Relaxed structures: MnCo2Ga4

One point defect at a time was put into MnCo2Ga4: Mn vacancy; B interstitial. The perfect cell has 28 atoms. Its lattice was held, and the atoms relaxed.

MnCo2Ga4 (P4/mmm), spin-polarized, relaxed in r2SCAN:
{"group": "P4/mmm", "cell": {"a": 4.015, "c": 11.684}, "sites": [["Co", "1c", 0.5, 0.5, 0], ["Co", "1d", 0.5, 0.5, 0.5], ["Co", "2g", 0, 0, 0.2503], ["Ga", "4i", 0, 0.5, 0.1375], ["Ga", "4i", 0, 0.5, 0.3644], ["Mn", "1a", 0, 0, 0], ["Mn", "1b", 0, 0, 0.5]]}

A neutral Mn vacancy in MnCo2Ga4 (P4/mmm), 28-atom cell, spin-polarized, relaxed in r2SCAN (doubtful):
{"group": "I4/mmm", "cell": {"a": 5.678, "c": 23.369}, "sites": [["Co", "4c", 0, 0.5, 0], ["Co", "4d", 0, 0.5, 0.25], ["Co", "4e", 0, 0, 0.1271], ["Co", "4e", 0, 0, 0.3799], ["Ga", "16m", 0.2382, 0.2382, 0.0641], ["Ga", "16m", 0.247, 0.247, 0.3191], ["Mn", "2b", 0, 0, 0.5], ["Mn", "4e", 0, 0, 0.2491]]}

A neutral Mn vacancy in MnCo2Ga4 (P4/mmm), 28-atom cell, spin-polarized, relaxed in PBEsol (doubtful: it relaxed to a cell whose proportions differ from the given one's by over 8%):
{"group": "I4/mmm", "cell": {"a": 5.642, "c": 22.812}, "sites": [["Co", "4c", 0, 0.5, 0], ["Co", "4d", 0, 0.5, 0.25], ["Co", "4e", 0, 0, 0.1253], ["Co", "4e", 0, 0, 0.3764], ["Ga", "16m", 0.243, 0.243, 0.0636], ["Ga", "16m", 0.2498, 0.2498, 0.3175], ["Mn", "2b", 0, 0, 0.5], ["Mn", "4e", 0, 0, 0.251]]}

A neutral B interstitial in MnCo2Ga4 (P4/mmm), 28-atom cell, spin-polarized, relaxed in r2SCAN:
29
Lattice="-4.0152 -4.0152 0 4.0152 -4.0152 0 0 4.0152 11.6845" pbc="T T T"
Ga -0.087 -6.023 1.45
Ga -1.984 -4.021 1.529
Ga 2.031 -4.009 1.529
Ga -0.017 -2.008 1.543
Co 0.048 -3.983 2.834
Co 0.048 -0.032 2.834
Ga -3.272 -2.008 3.75
Ga -1.943 -4.301 4.172
Ga 2.072 -3.729 4.172
Ga -0.141 -2.008 4.217
B 3.836 -2.008 5.605
Mn -0.027 -4.033 5.793
Co -2.107 -2.008 5.824
Mn -0.027 0.018 5.793
Co 1.907 -2.008 5.901
Ga -0.09 -2.008 7.411
Ga -2.039 -0.018 7.424
Ga 1.976 0.018 7.424
Ga 0.02 2.008 7.634
Co -0.026 -3.985 8.775
Co -0.026 -0.03 8.775
Ga -0.034 -2.008 10.069
Ga -2.022 -0.002 10.063
Ga 1.993 0.002 10.063
Ga -0.039 2.008 10.112
Co 1.978 -2.008 11.636
Mn -4.002 -0.011 11.638
Mn 0.013 0.011 11.638
Co 1.959 2.008 11.632

A neutral B interstitial in MnCo2Ga4 (P4/mmm), 28-atom cell, spin-polarized, relaxed in PBEsol (doubtful: it relaxed to a cell whose proportions differ from the given one's by over 8%):
29
Lattice="-3.9898 -3.9898 0 3.9898 -3.9898 0 0 3.9898 11.4058" pbc="T T T"
Ga -0.126 -5.985 1.363
Ga -1.986 -4.005 1.457
Ga 2.004 -3.975 1.457
Ga -0.022 -1.995 1.469
Co 0.043 -3.951 2.788
Co 0.043 -0.039 2.788
Ga -3.082 -1.995 3.566
Ga -1.931 -4.25 4.179
Ga 2.059 -3.729 4.179
Ga -0.087 -1.995 4.233
B 3.82 -1.995 5.376
Mn -0.031 -4.068 5.665
Co -2.082 -1.995 5.665
Mn -0.031 0.078 5.665
Co 1.926 -1.995 5.815
Ga -0.09 -1.995 7.159
Ga -2.031 -0.035 7.176
Ga 1.959 0.035 7.176
Ga -0.011 1.995 7.415
Co -0.033 -3.955 8.557
Co -0.033 -0.034 8.557
Ga -0.034 -1.995 9.878
Ga -2.022 0.006 9.865
Ga 1.968 -0.006 9.865
Ga -0.063 1.995 9.916
Co 1.93 1.995 11.34
Co 1.95 -1.995 11.382
Mn -0.007 0.013 11.362
Mn 3.983 -0.013 11.362
